Relaxed structures: ScRuGa

In ScRuGa, every Sc atom was replaced by Ti or Zr. Each began in the structure of ScRuGa, and the atoms and the lattice relaxed within its symmetry.

ScRuGa (Imma), relaxed in r2SCAN+SOC:
{"group": "Imma", "cell": {"a": 5.206, "b": 5.478, "c": 6.882}, "sites": [["Ga", "4c", 0.25, 0.25, 0.25], ["Ru", "4a", 0, 0, 0], ["Sc", "4e", 0, 0.25, 0.6394]]}

TiRuGa (Imma), unstable to distortion according to a learned potential, relaxed in PBEsol:
{"group": "Imma", "cell": {"a": 4.988, "b": 5.29, "c": 6.755}, "sites": [["Ga", "4c", 0.25, 0.25, 0.25], ["Ru", "4a", 0, 0, 0], ["Ti", "4e", 0, 0.25, 0.6408]]}

TiRuGa (Imma), unstable to distortion according to a learned potential, relaxed in r2SCAN+SOC:
{"group": "Imma", "cell": {"a": 5.018, "b": 5.316, "c": 6.787}, "sites": [["Ga", "4c", 0.25, 0.25, 0.25], ["Ru", "4a", 0, 0, 0], ["Ti", "4e", 0, 0.25, 0.6409]]}

ZrRuGa (Imma), relaxed in PBEsol:
{"group": "Imma", "cell": {"a": 5.141, "b": 5.373, "c": 7.011}, "sites": [["Ga", "4c", 0.25, 0.25, 0.25], ["Ru", "4a", 0, 0, 0], ["Zr", "4e", 0, 0.25, 0.6342]]}

ZrRuGa (Imma), relaxed in r2SCAN+SOC:
{"group": "Imma", "cell": {"a": 5.168, "b": 5.414, "c": 7.06}, "sites": [["Ga", "4c", 0.25, 0.25, 0.25], ["Ru", "4a", 0, 0, 0], ["Zr", "4e", 0, 0.25, 0.6338]]}

TiRuGa (Imma), held on the lattice of ScRuGa, relaxed in r2SCAN:
{"group": "Imma", "cell": {"a": 5.208, "b": 5.486, "c": 6.868}, "sites": [["Ga", "4c", 0.25, 0.25, 0.25], ["Ru", "4a", 0, 0, 0], ["Ti", "4e", 0, 0.25, 0.6516]]}

TiRuGa (Imma), held on the lattice of ScRuGa, relaxed in PBEsol:
{"group": "Imma", "cell": {"a": 5.184, "b": 5.439, "c": 6.834}, "sites": [["Ga", "4c", 0.25, 0.25, 0.25], ["Ru", "4a", 0, 0, 0], ["Ti", "4e", 0, 0.25, 0.6506]]}

TiRuGa (Imma), held on the lattice of ScRuGa, relaxed in r2SCAN+SOC:
{"group": "Imma", "cell": {"a": 5.207, "b": 5.478, "c": 6.881}, "sites": [["Ga", "4c", 0.25, 0.25, 0.25], ["Ru", "4a", 0, 0, 0], ["Ti", "4e", 0, 0.25, 0.6511]]}
